Relaxed structures: Sr2Cu4InGe3

One point defect at a time was put into Sr2Cu4InGe3: Cu vacancy (site 1 of 3); Ge vacancy (4-fold site). The perfect cell has 30 atoms. Its lattice was held, and the atoms relaxed.

Sr2Cu4InGe3 (P-4m2), relaxed in r2SCAN (VASP):
{"group": "P-4m2", "cell": {"a": 4.297, "c": 10.412}, "sites": [["Cu", "1a", 0, 0, 0], ["Cu", "1b", 0.5, 0.5, 0], ["Cu", "2g", 0, 0.5, 0.3563], ["Ge", "1d", 0, 0, 0.5], ["Ge", "2g", 0, 0.5, 0.1208], ["In", "1c", 0.5, 0.5, 0.5], ["Sr", "2g", 0, 0.5, 0.7636]]}

Sr2Cu4InGe3 (P-4m2), relaxed in PBEsol (GPAW):
{"group": "P-4m2", "cell": {"a": 4.265, "c": 10.355}, "sites": [["Cu", "1a", 0, 0, 0], ["Cu", "1b", 0.5, 0.5, 0], ["Cu", "2g", 0, 0.5, 0.3564], ["Ge", "1d", 0, 0, 0.5], ["Ge", "2g", 0, 0.5, 0.1215], ["In", "1c", 0.5, 0.5, 0.5], ["Sr", "2g", 0, 0.5, 0.7631]]}

A neutral Cu vacancy (site 1 of 3) in Sr2Cu4InGe3 (P-4m2), 30-atom cell, relaxed in r2SCAN (VASP):
{"group": "C222", "cell": {"a": 6.077, "b": 18.23, "c": 10.412}, "sites": [["Cu", "2b", 0, 0.5, 0], ["Cu", "4g", 0, 0.1705, 0], ["Cu", "4g", 0, 0.3251, 0], ["Cu", "4k", 0.25, 0.25, 0.364], ["Cu", "8l", 0.2462, 0.4176, 0.6504], ["Ge", "2d", 0, 0, 0.5], ["Ge", "4h", 0, 0.3354, 0.5], ["Ge", "4k", 0.25, 0.25, 0.1293], ["Ge", "8l", 0.2414, 0.412, 0.887], ["In", "2c", 0, 0.5, 0.5], ["In", "4h", 0, 0.1622, 0.5], ["Sr", "4k", 0.25, 0.25, 0.7567], ["Sr", "8l", 0.2433, 0.0812, 0.2276]]}

A neutral Cu vacancy (site 1 of 3) in Sr2Cu4InGe3 (P-4m2), 30-atom cell, relaxed in PBEsol (GPAW):
{"group": "C222", "cell": {"a": 6.032, "b": 18.097, "c": 10.355}, "sites": [["Cu", "2b", 0, 0.5, 0], ["Cu", "4g", 0, 0.1711, 0], ["Cu", "4g", 0, 0.3255, 0], ["Cu", "4k", 0.25, 0.25, 0.3644], ["Cu", "8l", 0.2479, 0.418, 0.6508], ["Ge", "2d", 0, 0, 0.5], ["Ge", "4h", 0, 0.3356, 0.5], ["Ge", "4k", 0.25, 0.25, 0.1305], ["Ge", "8l", 0.2454, 0.4131, 0.8879], ["In", "2c", 0, 0.5, 0.5], ["In", "4h", 0, 0.1622, 0.5], ["Sr", "4k", 0.25, 0.25, 0.7564], ["Sr", "8l", 0.2457, 0.0816, 0.229]]}

A neutral Ge vacancy (4-fold site) in Sr2Cu4InGe3 (P-4m2), 30-atom cell, relaxed in r2SCAN (VASP):
{"group": "C222", "cell": {"a": 6.077, "b": 18.23, "c": 10.412}, "sites": [["Cu", "2a", 0, 0, 0], ["Cu", "2b", 0, 0.5, 0], ["Cu", "4g", 0, 0.1649, 0], ["Cu", "4g", 0, 0.3348, 0], ["Cu", "4k", 0.25, 0.25, 0.3558], ["Cu", "8l", 0.2221, 0.4079, 0.6468], ["Ge", "4h", 0, 0.327, 0.5], ["Ge", "4k", 0.25, 0.25, 0.1179], ["Ge", "8l", 0.2483, 0.4179, 0.8786], ["In", "2c", 0, 0.5, 0.5], ["In", "4h", 0, 0.1617, 0.5], ["Sr", "4k", 0.25, 0.25, 0.7661], ["Sr", "8l", 0.2445, 0.0825, 0.2375]]}

A neutral Ge vacancy (4-fold site) in Sr2Cu4InGe3 (P-4m2), 30-atom cell, relaxed in PBEsol (GPAW):
{"group": "C222", "cell": {"a": 6.032, "b": 18.097, "c": 10.355}, "sites": [["Cu", "2a", 0, 0, 0], ["Cu", "2b", 0, 0.5, 0], ["Cu", "4g", 0, 0.1656, 0], ["Cu", "4g", 0, 0.3341, 0], ["Cu", "4k", 0.25, 0.25, 0.3567], ["Cu", "8l", 0.223, 0.4087, 0.6471], ["Ge", "4h", 0, 0.3273, 0.5], ["Ge", "4k", 0.25, 0.25, 0.1196], ["Ge", "8l", 0.2484, 0.4176, 0.8789], ["In", "2c", 0, 0.5, 0.5], ["In", "4h", 0, 0.1609, 0.5], ["Sr", "4k", 0.25, 0.25, 0.7649], ["Sr", "8l", 0.2445, 0.0824, 0.2376]]}
